Relaxed structures: RbSr2O6I

In RbSr2O6I, one I atom in 4 was replaced by S or Cl. All runs used one cell of 40 atoms, in which the atoms and the lattice relaxed.

RbSr2O6I (R-3), relaxed in HSE06:
{"group": "R-3", "cell": {"a": 6.298, "c": 14.537}, "sites": [["I", "3b", 0, 0, 0.5], ["O", "18f", 0.0039, 0.2426, 0.4238], ["Rb", "3a", 0, 0, 0], ["Sr", "6c", 0, 0, 0.2734]]}

S substituting for I in RbSr2O6I (R-3), 1 in 4, spin-polarized, relaxed in HSE06:
{"group": "R-3", "cell": {"a": 12.489, "c": 14.289}, "sites": [["I", "9d", 0, 0.5, 0.5], ["O", "18f", 0.0012, 0.6262, 0.5725], ["O", "18f", 0.0049, 0.8938, 0.4325], ["O", "18f", 0.0482, 0.2145, 0.9128], ["O", "18f", 0.05, 0.8385, 0.7535], ["Rb", "3a", 0, 0, 0], ["Rb", "9e", 0, 0.5, 0], ["S", "3b", 0, 0, 0.5], ["Sr", "6c", 0, 0, 0.2811], ["Sr", "18f", 0.0057, 0.4992, 0.2683]]}

S substituting for I in RbSr2O6I (R-3), 1 in 4, spin-polarized, relaxed in PBEsol:
{"group": "R-3", "cell": {"a": 12.435, "c": 14.165}, "sites": [["I", "9d", 0, 0.5, 0.5], ["O", "18f", 0, 0.371, 0.4279], ["O", "18f", 0.0112, 0.8956, 0.4314], ["O", "18f", 0.0483, 0.2118, 0.9146], ["O", "18f", 0.0491, 0.8379, 0.7505], ["Rb", "3a", 0, 0, 0], ["Rb", "9e", 0, 0.5, 0], ["S", "3b", 0, 0, 0.5], ["Sr", "6c", 0, 0, 0.2796], ["Sr", "18f", 0.0072, 0.4982, 0.2665]]}

S substituting for I in RbSr2O6I (R-3), 1 in 4, spin-polarized, relaxed in r2SCAN:
{"group": "R-3", "cell": {"a": 12.412, "c": 14.255}, "sites": [["I", "9d", 0, 0.5, 0.5], ["O", "18f", 0.0031, 0.6451, 0.5477], ["O", "18f", 0.0257, 0.9045, 0.4326], ["O", "18f", 0.0619, 0.2114, 0.9182], ["O", "18f", 0.0697, 0.8546, 0.7414], ["Rb", "3a", 0, 0, 0], ["Rb", "9e", 0, 0.5, 0], ["S", "3b", 0, 0, 0.5], ["Sr", "6c", 0, 0, 0.2814], ["Sr", "18f", 0.008, 0.4898, 0.2566]]}

Cl substituting for I in RbSr2O6I (R-3), 1 in 4, relaxed in HSE06:
{"group": "R-3", "cell": {"a": 12.37, "c": 14.363}, "sites": [["Cl", "3b", 0, 0, 0.5], ["I", "9d", 0, 0.5, 0.5], ["O", "18f", 0.0074, 0.649, 0.5423], ["O", "18f", 0.0334, 0.9095, 0.433], ["O", "18f", 0.0625, 0.2124, 0.9175], ["O", "18f", 0.0768, 0.8615, 0.7405], ["Rb", "3a", 0, 0, 0], ["Rb", "9e", 0, 0.5, 0], ["Sr", "6c", 0, 0, 0.2831], ["Sr", "18f", 0.0104, 0.4905, 0.2553]]}

Cl substituting for I in RbSr2O6I (R-3), 1 in 4, relaxed in PBEsol:
{"group": "R-3", "cell": {"a": 12.392, "c": 14.137}, "sites": [["Cl", "3b", 0, 0, 0.5], ["I", "9d", 0, 0.5, 0.5], ["O", "18f", 0.0017, 0.6322, 0.5697], ["O", "18f", 0.028, 0.9043, 0.4307], ["O", "18f", 0.0482, 0.2112, 0.9144], ["O", "18f", 0.0517, 0.8401, 0.7482], ["Rb", "3a", 0, 0, 0], ["Rb", "9e", 0, 0.5, 0], ["Sr", "6c", 0, 0, 0.2773], ["Sr", "18f", 0.0116, 0.4988, 0.264]]}

Cl substituting for I in RbSr2O6I (R-3), 1 in 4, relaxed in r2SCAN:
{"group": "R-3", "cell": {"a": 12.359, "c": 14.329}, "sites": [["Cl", "3b", 0, 0, 0.5], ["I", "9d", 0, 0.5, 0.5], ["O", "18f", 0.0071, 0.6499, 0.5428], ["O", "18f", 0.0407, 0.9136, 0.4321], ["O", "18f", 0.0611, 0.2093, 0.916], ["O", "18f", 0.0759, 0.8592, 0.7385], ["Rb", "3a", 0, 0, 0], ["Rb", "9e", 0, 0.5, 0], ["Sr", "6c", 0, 0, 0.2795], ["Sr", "18f", 0.0127, 0.4903, 0.2533]]}
